Computed properties of BaCu2Ni (R3m)

BaCu2Ni was derived from BaIr2Ni (R3m) by replacing Ir by Cu.

Method
We optimised the atoms and lattice with plane-wave r2SCAN in our DFT code, keeping the symmetry. For comparison we relaxed it with the hybrid HSE06 (our DFT code).

Computing times, on virtual CPUs of a shared AMD EPYC server
Method | k-points | One run
r2SCAN (our DFT code) | 11×11×11 | 88 s on 1 CPU
r2SCAN+SOC (our DFT code) | 11×11×11 | 2.6 min on 6 CPUs
OFR2 (VASP) | 11×11×11 | not given
HSEsol (our DFT code) | 9×9×9 | 66 s on 6 CPUs
HSE06 (our DFT code) | 9×9×9 | 50 s on 8 CPUs
One run is the wall time to compute the 4-atom cell from scratch, at fixed geometry with those k-points, plus any analysis of its bands, orbitals and charges, which differs between methods.

The properties listed below are for a state with no moment on Ni. The plasma energy is the unscreened one, from the bands' slopes on the Fermi surface, which was sampled on a fine grid of its own, and not on the k-mesh. It is not the plasmon's energy, which is shifted by transitions between bands. Among metals that have been measured, Drude fits to optical data mostly come within 10% of such values for simple and noble metals. They are up to about 40% lower for transition metals and their compounds, and lower still for strongly correlated ones. The mean over directions is a root mean square, and can be far from the value in any one direction: here the values in the basal plane and along c differ by a factor of up to 1.9. The resistivity is only the part that phonons cause in a perfect, ordered crystal, by the Boltzmann equation with harmonic phonons and no thermal expansion. In tests, half of 74 compounds measured 1.1 to 2 times r2SCAN's value, or 1.2 to 2.1 times PBEsol's, in part from their defects. A quarter measured more, carbides often several times as much, and a few about a third less than was computed. The mean over directions is the inverse of the mean conductivity, and is near a polycrystal's value. HSE06 tends to make a metal's bands too wide and its moments too large, so a GGA is often nearer to measurement.

Structure
The crystal is trigonal (R3m). Its primitive cell in extended XYZ format, in Å:
4
Lattice="-4.1959 0 0 2.098 -3.6338 0 2.098 1.2113 5.3814" pbc="T T T"
Ni 0 -2.423 2.502
Ba 0 0 0.047
Cu 2.098 -1.211 2.702
Cu 0 0 3.012

Properties
Property | r2SCAN | HSE06
Formation energy (eV/atom) | −0.009 | 0.006
Volume per atom (Å³) | 20.51 | 21.07
Resistivity from phonons at 300 K (mean over directions), in μΩ cm | 12.6 | n/a
Drude plasma energy (mean over directions), in eV | 4.72 | n/a

It has no band gap in r2SCAN. It has none in HSEsol or HSE06 either. Local-orbital LDA in the program SIESTA disagrees on the volume per atom, giving 18.95 Å³.

Stability
At 0 K, r2SCAN finds no imaginary vibration in a supercell of 256 atoms.